HgZr2Mo (P4/mmm)

HgZr2Mo was modelled from MgZr2Mo (P4/mmm) by replacing Mg by Hg.

The geometry is from r2SCAN (VASP, 520 eV cutoff) under symmetry constraints. Single-point runs followed with the hybrid HSE06 (VASP) and RPA@r2SCAN (VASP). Values from PBEsol (GPAW) follow a separate relaxation.

Computing times, on virtual CPUs of a shared Intel Xeon server
Method | k-points | One run
r2SCAN (VASP) | 11×11×5 | not given
r2SCAN (GPAW) | 11×11×5 | 3.4 min on 2 CPUs
PBEsol (GPAW) | 11×11×5 | 73 s on 2 CPUs
TM (VASP) | 11×11×5 | not given
revTPSS (VASP) | 11×11×5 | not given
HSE06 (VASP) | 12×12×6 | not given
RPA@r2SCAN (VASP) | n/a | not given
One run is the wall time to compute the 4-atom cell from scratch, at fixed geometry with those k-points, plus any analysis of its bands, orbitals and charges, which differs between methods. HSE06 (VASP) takes its exact exchange from every second k-point along each axis. The RPA's time for a cell covers about twenty starts of its program, on the primitive cell and several k-meshes, which count as one run.

The RPA's numerical error is about 5 meV per atom in a crystal with a clear gap and 15 in one without, or at times three times that, so it doesn't resolve smaller differences. The Fermi velocity is from interpolated bands, which at times puts it 10 to 20% too low. HSE06 tends to make a metal's bands too wide and its moments too large, so a GGA is often nearer to measurement. The density of states is a broadened average over interpolated bands, and can be 20% or more from the value at the Fermi level itself.

Formation energy (eV/atom): r2SCAN gives −0.193, PBEsol gives −0.218, RPA@r2SCAN gives −0.167
Volume per atom (Å³): r2SCAN gives 20.16, PBEsol gives 19.49
Density of states at E_F (states/eV per atom): r2SCAN gives 0.76, HSE06 gives 0.57, PBEsol gives 0.79
Mean Fermi velocity (10⁵ m/s): r2SCAN gives 3.9, HSE06 gives 4.9, PBEsol gives 3.8

It has no band gap in r2SCAN, and the states at the Fermi level are mainly Zr d and Mo d. It has none in HSE06 either.

At 0 K, the machine-learned potential PET-OMat-S finds no imaginary vibration in a supercell of 16 atoms.

data_HgZr2Mo
_symmetry_space_group_name_H-M 'P4/mmm'
_symmetry_Int_Tables_number 123
_cell_length_a 3.448
_cell_length_b 3.448
_cell_length_c 6.781
_cell_angle_alpha 90
_cell_angle_beta 90
_cell_angle_gamma 90
loop_
_atom_site_label
_atom_site_fract_x
_atom_site_fract_y
_atom_site_fract_z
Hg1 0 0 0
Zr1 0.5 0.5 0.2743
Mo1 0 0 0.5